Relaxed structures: Si3N4

In Si3N4, one N atom in 16 (site 1 of 2) was replaced by C or Ge. All runs used one cell of 28 atoms, in which the atoms and the lattice relaxed.

C substituting for N (site 1 of 2) in Si3N4 (P63/m), 1 in 16, spin-polarized, relaxed in PBEsol (GPAW):
28
Lattice="0 0 -5.874 -3.8621 -6.6544 0 -7.6779 -0.0268 0" pbc="T T T"
Si -6.372 -5.529 -4.918
Si -9.327 -5.128 -4.918
N -7.732 -4.452 -4.918
C -4.911 -4.456 -4.918
Si -7.468 -2.732 -4.918
N -1.389 -1.991 -4.918
N -5.272 -0.218 -4.918
N -6.639 -2.229 -3.454
N -6.304 -6.475 -3.44
N -10.131 -4.673 -3.437
Si -4.055 -3.94 -3.416
N -3.838 -2.211 -3.427
Si -2.23 -1.55 -3.444
Si -5.234 -1.174 -3.448
Si -6.282 -5.506 -1.981
Si -9.283 -5.135 -1.981
N -7.677 -4.459 -1.981
N -4.876 -4.47 -1.981
Si -7.453 -2.733 -1.981
N -1.374 -1.997 -1.981
N -5.282 -0.221 -1.981
N -6.304 -6.475 -0.521
N -10.131 -4.673 -0.524
Si -4.055 -3.94 -0.545
N -6.639 -2.229 -0.508
N -3.838 -2.211 -0.535
Si -2.23 -1.55 -0.517
Si -5.234 -1.174 -0.514

Ge substituting for N (site 1 of 2) in Si3N4 (P63/m), 1 in 16, spin-polarized, relaxed in PBEsol (GPAW):
28
Lattice="0 0 -5.8899 -4.0374 -6.6161 0 -7.8775 -0.1135 0" pbc="T T T"
Ge -4.482 -5.764 -4.931
Si -6.773 -5.598 -4.931
Si -9.575 -5.035 -4.931
N -7.964 -4.369 -4.931
Si -7.731 -2.644 -4.931
N -1.528 -1.952 -4.931
N -5.353 -0.185 -4.931
N -6.885 -2.137 -3.469
Si -5.408 -1.155 -3.456
N -6.774 -6.499 -3.404
N -10.296 -4.531 -3.411
Si -4.156 -4 -3.428
N -4.041 -2.254 -3.447
Si -2.409 -1.603 -3.441
Si -6.521 -5.495 -1.986
Si -9.461 -5.063 -1.986
N -5.007 -4.571 -1.986
N -7.853 -4.387 -1.986
Si -7.701 -2.656 -1.986
N -1.478 -1.935 -1.986
N -5.442 -0.202 -1.986
N -6.774 -6.499 -0.568
N -10.296 -4.531 -0.561
Si -4.156 -4 -0.544
N -4.041 -2.254 -0.525
N -6.885 -2.137 -0.503
Si -2.409 -1.603 -0.531
Si -5.408 -1.155 -0.516
